Relaxed structures: Ca4PdO6

In Ca4PdO6, one O atom in 24 was replaced by N or S. All runs used one cell of 44 atoms, in which the atoms and the lattice relaxed.

Ca4PdO6 (R-3c), relaxed in HSE06:
{"group": "R-3c", "cell": {"a": 9.282, "c": 11.175}, "sites": [["Ca", "6a", 0, 0, 0.25], ["Ca", "18e", 0, 0.3657, 0.25], ["O", "36f", 0.0333, 0.1903, 0.3965], ["Pd", "6b", 0, 0, 0]]}

Ca4PdO6 (R-3c), relaxed in HISS:
{"group": "R-3c", "cell": {"a": 9.247, "c": 11.14}, "sites": [["Ca", "6a", 0, 0, 0.25], ["Ca", "18e", 0, 0.3649, 0.25], ["O", "36f", 0.0325, 0.1893, 0.3969], ["Pd", "6b", 0, 0, 0]]}

N substituting for O in Ca4PdO6 (R-3c), 1 in 24, spin-polarized, relaxed in HSE06:
44
Lattice="-0.018 -5.3692 -7.4762 4.6409 -2.6604 7.4699 -4.6479 -2.6852 7.4654" pbc="T T T"
Ca -0.033 -5.393 -4.704
O 1.579 -5.6 -3.057
O -1.066 -6.615 -3.044
N -0.608 -3.808 -2.995
Pd -0.036 -5.328 -1.892
O 0.575 -6.918 -0.695
O -1.647 -5.094 -0.714
O 1.021 -4.086 -0.709
Pd -4.657 -8.05 -0.018
Ca 1.654 -8.286 0.915
Ca -3.419 -5.365 0.929
Ca -0.015 -5.372 0.912
Ca 1.711 -2.414 0.921
O -3.054 -7.751 1.146
O 3.57 -6.778 1.135
O -0.55 -1.542 1.154
O 1 -6.641 2.566
O -1.617 -5.601 2.575
O 0.595 -3.848 2.565
Ca -1.286 -8.036 2.789
Ca 2.904 -5.069 2.76
Ca -1.699 -2.948 2.797
Pd 0.001 -5.363 3.726
Ca 1.63 -7.815 4.654
Ca -2.897 -5.591 4.7
Ca 1.237 -2.666 4.684
O -0.615 -6.874 4.892
O 1.627 -5.135 4.882
O -1.006 -4.079 4.892
O 0.529 -9.185 6.288
O -3.563 -3.924 6.312
O 3.038 -2.954 6.307
Ca -1.739 -8.309 6.524
Ca 0.011 -5.36 6.534
Ca -1.676 -2.402 6.539
Ca 3.393 -5.326 6.599
O -1.037 -6.62 8.162
O 1.607 -5.603 8.188
O -0.596 -3.837 8.182
Pd -0.012 -5.357 9.338
O 0.566 -6.897 10.487
O -1.628 -5.093 10.493
O 1.017 -4.103 10.504
Ca -0.016 -5.386 12.133

N substituting for O in Ca4PdO6 (R-3c), 1 in 24, spin-polarized, relaxed in PBEsol:
44
Lattice="-0.0139 -5.3367 -7.444 4.6022 -2.6432 7.4346 -4.6178 -2.6683 7.4353" pbc="T T T"
Ca -0.029 -5.351 -4.68
O -1.061 -6.596 -3.038
O 1.586 -5.575 -3.044
N -0.626 -3.776 -2.991
Pd -0.043 -5.286 -1.888
O 0.582 -6.874 -0.692
O -1.652 -5.078 -0.693
O 1.014 -4.038 -0.699
Pd -4.624 -8.001 -0.015
Ca 1.648 -8.241 0.909
Ca -3.396 -5.334 0.924
Ca -0.011 -5.336 0.911
Ca 1.697 -2.394 0.92
O 3.535 -6.717 1.135
O -3.012 -7.705 1.153
O -0.559 -1.543 1.162
O 0.998 -6.617 2.543
O 0.597 -3.808 2.548
O -1.623 -5.566 2.557
Ca -1.269 -7.987 2.778
Ca 2.89 -5.046 2.755
Ca -1.688 -2.931 2.786
Pd 0.001 -5.333 3.711
Ca 1.631 -7.759 4.629
Ca -2.898 -5.563 4.673
Ca 1.222 -2.643 4.658
O -0.618 -6.85 4.878
O 1.633 -5.107 4.869
O -1.01 -4.042 4.879
O 0.531 -9.114 6.252
O -3.533 -3.914 6.279
O 2.99 -2.934 6.269
Ca -1.73 -8.257 6.496
Ca 0.002 -5.329 6.505
Ca -1.672 -2.385 6.513
Ca 3.37 -5.299 6.561
O -1.046 -6.593 8.116
O 1.607 -5.572 8.141
O -0.601 -3.795 8.134
Pd -0.018 -5.323 9.295
O 0.566 -6.865 10.449
O -1.64 -5.054 10.456
O 1.015 -4.063 10.463
Ca -0.023 -5.347 12.081

N substituting for O in Ca4PdO6 (R-3c), 1 in 24, spin-polarized, relaxed in r2SCAN:
44
Lattice="-0.0164 -5.3673 -7.4828 4.6362 -2.6596 7.4757 -4.6467 -2.6846 7.4733" pbc="T T T"
Ca -0.031 -5.388 -4.706
O -1.068 -6.629 -3.054
O 1.593 -5.599 -3.063
N -0.619 -3.794 -3.006
Pd -0.04 -5.322 -1.896
O 0.582 -6.919 -0.692
O -1.66 -5.1 -0.703
O 1.023 -4.069 -0.7
Pd -4.655 -8.048 -0.016
Ca 1.658 -8.29 0.916
Ca -3.421 -5.364 0.93
Ca -0.014 -5.37 0.914
Ca 1.71 -2.407 0.923
O 3.563 -6.76 1.144
O -3.037 -7.752 1.157
O -0.561 -1.55 1.166
O 1.004 -6.652 2.559
O -1.63 -5.599 2.57
O 0.6 -3.834 2.56
Ca -1.277 -8.034 2.793
Ca 2.902 -5.066 2.763
Ca -1.701 -2.951 2.801
Pd 0.001 -5.363 3.73
Ca 1.637 -7.806 4.657
Ca -2.902 -5.596 4.702
Ca 1.23 -2.663 4.686
O -0.621 -6.885 4.904
O 1.641 -5.137 4.894
O -1.012 -4.067 4.906
O 0.537 -9.172 6.286
O -3.558 -3.936 6.312
O 3.019 -2.951 6.305
Ca -1.741 -8.309 6.531
Ca 0.008 -5.359 6.54
Ca -1.681 -2.398 6.546
Ca 3.396 -5.327 6.602
O -1.045 -6.631 8.16
O 1.618 -5.601 8.187
O -0.604 -3.823 8.18
Pd -0.014 -5.356 9.346
O 0.573 -6.905 10.504
O -1.644 -5.092 10.511
O 1.02 -4.089 10.521
Ca -0.019 -5.384 12.145

N substituting for O in Ca4PdO6 (R-3c), 1 in 24, spin-polarized, relaxed in HISS:
44
Lattice="-0.0181 -5.349 -7.4508 4.6262 -2.653 7.4466 -4.6309 -2.6765 7.441" pbc="T T T"
Ca -0.031 -5.376 -4.687
O -1.055 -6.588 -3.028
O 1.568 -5.571 -3.041
N -0.601 -3.799 -2.983
Pd -0.033 -5.314 -1.882
O 0.573 -6.89 -0.693
O -1.634 -5.076 -0.719
O 1.012 -4.076 -0.71
Pd -4.641 -8.022 -0.017
Ca 1.648 -8.252 0.917
Ca -0.016 -5.354 0.91
Ca -3.397 -5.346 0.927
Ca 1.7 -2.413 0.919
O -3.048 -7.732 1.139
O 3.569 -6.756 1.13
O -0.552 -1.528 1.145
O 0.992 -6.614 2.564
O -1.604 -5.579 2.572
O 0.592 -3.842 2.562
Ca 2.897 -5.056 2.749
Ca -1.287 -8.009 2.782
Ca -1.69 -2.931 2.79
Pd 0.001 -5.344 3.715
Ca 1.621 -7.796 4.642
Ca -2.888 -5.567 4.686
Ca 1.242 -2.66 4.669
O -0.611 -6.842 4.872
O 1.614 -5.119 4.862
O -0.996 -4.069 4.872
O 0.533 -9.163 6.274
O -3.561 -3.911 6.297
O 3.035 -2.938 6.293
Ca -1.726 -8.274 6.505
Ca 0.013 -5.34 6.513
Ca -1.666 -2.404 6.518
Ca 3.375 -5.309 6.579
O -1.023 -6.596 8.141
O 1.597 -5.578 8.167
O -0.595 -3.833 8.161
Pd -0.01 -5.34 9.308
O 0.57 -6.864 10.448
O -1.615 -5.085 10.454
O 1.005 -4.092 10.466
Ca -0.014 -5.37 12.094

S substituting for O in Ca4PdO6 (R-3c), 1 in 24, relaxed in HSE06:
44
Lattice="-0.0073 -5.3586 -7.5118 4.7555 -2.7271 7.5508 -4.6771 -2.6905 7.5152" pbc="T T T"
Ca 0.055 -5.489 -4.746
S -0.565 -3.613 -3.077
O -1.054 -6.623 -3.029
O 1.65 -5.729 -3.02
Pd 0.044 -5.414 -1.836
O 0.603 -6.989 -0.668
O -1.599 -5.127 -0.672
O 1.167 -4.215 -0.652
Ca -0.018 -5.406 0.95
Ca 1.764 -2.416 0.889
Ca 1.714 -8.291 0.99
Ca -3.448 -5.382 0.992
O -3.054 -7.768 1.156
O 3.685 -6.864 1.176
O -0.509 -1.581 1.151
O 1.042 -6.643 2.597
O -1.604 -5.651 2.622
Ca 2.839 -5.01 2.624
O 0.602 -3.862 2.587
Ca -1.235 -8.086 2.847
Ca -1.742 -2.961 2.855
Pd 0.028 -5.374 3.772
Ca 1.707 -7.872 4.728
Ca 1.292 -2.731 4.736
Ca -2.72 -5.643 4.817
O 1.606 -5.081 4.942
O -0.977 -4.092 4.937
O -0.562 -6.893 4.957
O 0.62 -9.259 6.365
O -3.539 -3.934 6.366
O 3.141 -3.011 6.399
Ca -1.642 -8.399 6.584
Ca 0.056 -5.356 6.608
Ca -1.684 -2.411 6.597
Ca 3.389 -5.35 6.809
Pd -4.658 -2.699 7.5
O -0.959 -6.646 8.223
O 1.67 -5.575 8.258
O -0.599 -3.849 8.265
Pd 0.056 -5.372 9.413
O 0.744 -6.864 10.507
O -1.57 -5.192 10.568
O 1.061 -4.126 10.611
Ca 0.054 -5.532 12.236

S substituting for O in Ca4PdO6 (R-3c), 1 in 24, relaxed in PBEsol:
44
Lattice="-0.0082 -5.3164 -7.4762 4.7336 -2.7113 7.5197 -4.6415 -2.6677 7.478" pbc="T T T"
Ca 0.062 -5.436 -4.722
S -0.551 -3.558 -3.072
O -1.053 -6.579 -3.032
O 1.664 -5.671 -3.012
Pd 0.044 -5.362 -1.832
O 0.618 -6.946 -0.657
O -1.611 -5.088 -0.667
O 1.165 -4.162 -0.634
Ca -0.02 -5.367 0.943
Ca 1.756 -2.394 0.892
Ca 1.714 -8.233 0.99
Ca -3.425 -5.34 0.979
O -3.003 -7.71 1.152
O 3.666 -6.797 1.189
O -0.513 -1.585 1.162
O 1.039 -6.617 2.575
O -1.612 -5.595 2.608
Ca 2.825 -4.979 2.604
O 0.608 -3.816 2.562
Ca -1.215 -8.021 2.836
Ca -1.722 -2.936 2.841
Pd 0.036 -5.333 3.755
Ca 1.711 -7.813 4.71
Ca 1.287 -2.707 4.714
Ca -2.685 -5.605 4.811
O -0.551 -6.856 4.948
O 1.635 -5.052 4.918
O -0.957 -4.037 4.929
O 0.631 -9.178 6.325
O -3.502 -3.918 6.325
O 3.105 -2.995 6.372
Ca -1.626 -8.335 6.556
Ca 0.078 -5.313 6.58
Ca -1.664 -2.391 6.561
Ca 3.391 -5.323 6.785
Pd -4.623 -2.679 7.464
O -0.97 -6.598 8.163
O 1.685 -5.559 8.224
O -0.577 -3.798 8.218
Pd 0.058 -5.337 9.37
O 0.707 -6.859 10.466
O -1.576 -5.138 10.525
O 1.081 -4.104 10.58
Ca 0.056 -5.5 12.181

S substituting for O in Ca4PdO6 (R-3c), 1 in 24, relaxed in r2SCAN:
44
Lattice="-0.0058 -5.3561 -7.5154 4.7534 -2.7247 7.5527 -4.6783 -2.6882 7.5191" pbc="T T T"
Ca 0.06 -5.487 -4.748
S -0.56 -3.598 -3.091
O -1.058 -6.631 -3.042
O 1.668 -5.722 -3.027
Pd 0.043 -5.405 -1.84
O 0.61 -6.992 -0.661
O -1.62 -5.124 -0.668
O 1.172 -4.196 -0.64
Ca -0.022 -5.403 0.948
Ca 1.764 -2.412 0.893
Ca 1.718 -8.292 0.989
Ca -3.45 -5.379 0.989
O -3.036 -7.768 1.164
O 3.68 -6.847 1.186
O -0.522 -1.593 1.162
O 1.043 -6.654 2.589
O -1.62 -5.643 2.616
Ca 2.832 -5.008 2.616
O 0.606 -3.846 2.577
Ca -1.231 -8.08 2.848
Ca -1.741 -2.959 2.854
Pd 0.027 -5.37 3.774
Ca 1.708 -7.861 4.731
Ca 1.287 -2.728 4.739
Ca -2.717 -5.637 4.822
O -0.567 -6.901 4.969
O 1.623 -5.082 4.951
O -0.978 -4.072 4.95
O 0.627 -9.244 6.357
O -3.536 -3.946 6.361
O 3.121 -3.006 6.395
Ca -1.646 -8.393 6.587
Ca 0.058 -5.351 6.612
Ca -1.687 -2.408 6.597
Ca 3.395 -5.35 6.805
Pd -4.661 -2.699 7.505
O -0.969 -6.653 8.213
O 1.68 -5.576 8.258
O -0.605 -3.835 8.259
Pd 0.052 -5.369 9.417
O 0.745 -6.874 10.52
O -1.591 -5.187 10.578
O 1.063 -4.114 10.626
Ca 0.047 -5.528 12.241

S substituting for O in Ca4PdO6 (R-3c), 1 in 24, relaxed in HISS:
44
Lattice="-0.006 -5.3426 -7.4865 4.7318 -2.7165 7.5229 -4.6647 -2.6848 7.4925" pbc="T T T"
Ca 0.057 -5.476 -4.728
S -0.57 -3.614 -3.065
O -1.041 -6.604 -3.014
O 1.637 -5.705 -3.003
Pd 0.042 -5.401 -1.829
O 0.599 -6.961 -0.667
O -1.59 -5.117 -0.675
O 1.148 -4.201 -0.655
Ca -0.021 -5.39 0.947
Ca 1.749 -2.418 0.887
Ca 1.703 -8.261 0.986
Ca -3.429 -5.368 0.991
O -0.516 -1.566 1.141
O -3.052 -7.754 1.15
O 3.677 -6.842 1.165
O 1.028 -6.619 2.595
O -1.595 -5.629 2.617
Ca 2.83 -5.002 2.609
O 0.599 -3.859 2.583
Ca -1.244 -8.061 2.837
Ca -1.732 -2.946 2.845
Pd 0.024 -5.357 3.76
Ca 1.689 -7.855 4.713
Ca 1.295 -2.723 4.722
Ca -2.727 -5.611 4.796
O -0.567 -6.863 4.935
O 1.588 -5.069 4.924
O -0.973 -4.083 4.916
O 0.613 -9.241 6.349
O -3.543 -3.923 6.352
O 3.131 -2.993 6.379
Ca -1.639 -8.362 6.562
Ca 0.047 -5.339 6.586
Ca -1.678 -2.414 6.576
Ca 3.361 -5.332 6.778
Pd -4.647 -2.693 7.478
O -0.953 -6.626 8.2
O 1.651 -5.553 8.235
O -0.603 -3.848 8.242
Pd 0.049 -5.357 9.382
O 0.737 -6.833 10.47
O -1.567 -5.183 10.528
O 1.038 -4.114 10.57
Ca 0.044 -5.512 12.194
